Relaxed structures: Ti4VC2N3

In Ti4VC2N3, every V atom was replaced by Al, Si or Fe. Each began in the structure of Ti4VC2N3, and the atoms and the lattice relaxed within its symmetry.

Ti4VC2N3 (R3m), relaxed in r2SCAN (VASP):
{"group": "R3m", "cell": {"a": 3.01, "c": 36.693}, "sites": [["C", "3a", 0, 0, 0.3019], ["C", "3a", 0, 0, 0.8989], ["N", "3a", 0, 0, 0.0992], ["N", "3a", 0, 0, 0.4977], ["N", "3a", 0, 0, 0.7024], ["Ti", "3a", 0, 0, 0.0012], ["Ti", "3a", 0, 0, 0.1998], ["Ti", "3a", 0, 0, 0.6002], ["Ti", "3a", 0, 0, 0.7971], ["V", "3a", 0, 0, 0.4016]]}

Ti4VC2N3 (R3m), relaxed in AM05 (Quantum ESPRESSO):
{"group": "R3m", "cell": {"a": 2.983, "c": 36.367}, "sites": [["C", "3a", 0, 0, 0.3018], ["C", "3a", 0, 0, 0.899], ["N", "3a", 0, 0, 0.0989], ["N", "3a", 0, 0, 0.4978], ["N", "3a", 0, 0, 0.7025], ["Ti", "3a", 0, 0, 0.0013], ["Ti", "3a", 0, 0, 0.1996], ["Ti", "3a", 0, 0, 0.6002], ["Ti", "3a", 0, 0, 0.7973], ["V", "3a", 0, 0, 0.4015]]}

Ti4AlC2N3 (R3m), relaxed in PBEsol (VASP):
{"group": "R3m", "cell": {"a": 2.979, "c": 36.648}, "sites": [["Al", "3a", 0, 0, 0.3998], ["C", "3a", 0, 0, 0.3015], ["C", "3a", 0, 0, 0.8992], ["N", "3a", 0, 0, 0.098], ["N", "3a", 0, 0, 0.4983], ["N", "3a", 0, 0, 0.7033], ["Ti", "3a", 0, 0, 0.0002], ["Ti", "3a", 0, 0, 0.1996], ["Ti", "3a", 0, 0, 0.6001], ["Ti", "3a", 0, 0, 0.7999]]}

Ti4SiC2N3 (R3m), relaxed in PBEsol (VASP):
{"group": "R3m", "cell": {"a": 2.935, "c": 37.343}, "sites": [["C", "3a", 0, 0, 0.1007], ["C", "3a", 0, 0, 0.6987], ["N", "3a", 0, 0, 0.2936], ["N", "3a", 0, 0, 0.5009], ["N", "3a", 0, 0, 0.9061], ["Si", "3a", 0, 0, 0.6], ["Ti", "3a", 0, 0, 0.0014], ["Ti", "3a", 0, 0, 0.1986], ["Ti", "3a", 0, 0, 0.3999], ["Ti", "3a", 0, 0, 0.8001]]}

Ti4FeC2N3 (R3m), relaxed in PBEsol (VASP):
{"group": "R3m", "cell": {"a": 3.005, "c": 35.151}, "sites": [["C", "3a", 0, 0, 0.1011], ["C", "3a", 0, 0, 0.6959], ["Fe", "3a", 0, 0, 0.5978], ["N", "3a", 0, 0, 0.2939], ["N", "3a", 0, 0, 0.5048], ["N", "3a", 0, 0, 0.9046], ["Ti", "3a", 0, 0, 0.2066], ["Ti", "3a", 0, 0, 0.3989], ["Ti", "3a", 0, 0, 0.8016], ["Ti", "3a", 0, 0, 0.9949]]}

Ti4FeC2N3 (R3m), relaxed in AM05 (Quantum ESPRESSO):
{"group": "R3m", "cell": {"a": 3.001, "c": 35.099}, "sites": [["C", "3a", 0, 0, 0.3041], ["C", "3a", 0, 0, 0.8989], ["Fe", "3a", 0, 0, 0.4025], ["N", "3a", 0, 0, 0.095], ["N", "3a", 0, 0, 0.4952], ["N", "3a", 0, 0, 0.7062], ["Ti", "3a", 0, 0, 0.0051], ["Ti", "3a", 0, 0, 0.1984], ["Ti", "3a", 0, 0, 0.6012], ["Ti", "3a", 0, 0, 0.7934]]}
